Relaxed structures: Ti4IrCo

Films of Ti4IrCo were cut with (110) or (101) faces. Each has the bulk's composition, and bare surfaces. The in-plane lattice was held at the bulk's, and all atoms relaxed.

Ti4IrCo (P4/mmm), spin-polarized, relaxed in r2SCAN:
{"group": "P4/mmm", "cell": {"a": 3.034, "c": 9.686}, "sites": [["Co", "1a", 0, 0, 0], ["Ir", "1d", 0.5, 0.5, 0.5], ["Ti", "2g", 0, 0, 0.335], ["Ti", "2h", 0.5, 0.5, 0.1525]]}

The (110) surface of Ti4IrCo (P4/mmm), 8.5 Å film, spin-polarized, relaxed in r2SCAN:
24
Lattice="9.686 0 0 0 4.2901 0 0 0 19.3651" pbc="T T F"
Ti 3.398 2.145 6.412
Ti 6.288 2.145 6.412
Ti 1.411 0 6.541
Ti 8.275 0 6.541
Ir 4.843 0 6.586
Co 0 2.145 6.627
Co 0 0 8.577
Ti 3.245 0 8.59
Ti 6.441 0 8.59
Ti 1.513 2.145 8.581
Ir 4.843 2.145 8.599
Ti 8.173 2.145 8.581
Ti 1.513 0 10.784
Ir 4.843 0 10.766
Ti 8.173 0 10.784
Co 0 2.145 10.788
Ti 3.245 2.145 10.775
Ti 6.441 2.145 10.775
Co 0 0 12.738
Ti 1.411 2.145 12.825
Ir 4.843 2.145 12.779
Ti 8.275 2.145 12.825
Ti 3.398 0 12.953
Ti 6.288 0 12.953

The (110) surface of Ti4IrCo (P4/mmm), 8.5 Å film, spin-polarized, relaxed in PBEsol:
24
Lattice="9.5636 0 0 0 4.2434 0 0 0 19.3651" pbc="T T F"
Ti 3.331 2.122 6.438
Ti 6.233 2.122 6.438
Ti 1.379 0 6.576
Ir 4.782 0 6.608
Ti 8.184 0 6.576
Co 0 2.122 6.722
Co 0 0 8.591
Ti 3.179 0 8.595
Ti 6.384 0 8.595
Ti 1.489 2.122 8.6
Ir 4.782 2.122 8.614
Ti 8.074 2.122 8.6
Ti 1.489 0 10.765
Ir 4.782 0 10.751
Ti 8.074 0 10.765
Co 0 2.122 10.774
Ti 3.179 2.122 10.771
Ti 6.384 2.122 10.771
Co 0 0 12.643
Ti 1.379 2.122 12.789
Ir 4.782 2.122 12.757
Ti 8.184 2.122 12.789
Ti 3.331 0 12.927
Ti 6.233 0 12.927

The (101) surface of Ti4IrCo (P4/mmm), 11.5 Å film, spin-polarized, relaxed in r2SCAN:
24
Lattice="10.15 0 0 0 3.0335 0 0 0 23.5804" pbc="T T F"
Ti 6.069 0 6.495
Ti 0.731 1.517 6.563
Ir 4.358 1.517 7.463
Co 9.345 0 7.594
Ti 2.235 0 8.31
Ti 7.394 1.517 8.416
Ti 5.232 0 9.352
Ti 0.086 1.517 9.356
Co 8.326 0 10.336
Ir 3.222 1.517 10.32
Ti 1.293 0 11.336
Ti 6.468 1.517 11.343
Ti 4.309 0 12.245
Ti 9.284 1.517 12.237
Co 7.426 0 13.244
Ir 2.38 1.517 13.26
Ti 0.37 0 14.228
Ti 5.516 1.517 14.224
Ti 8.358 1.517 15.164
Ti 3.367 0 15.27
Co 6.406 0 15.987
Ir 1.244 1.517 16.117
Ti 4.871 1.517 17.018
Ti 9.683 0 17.086
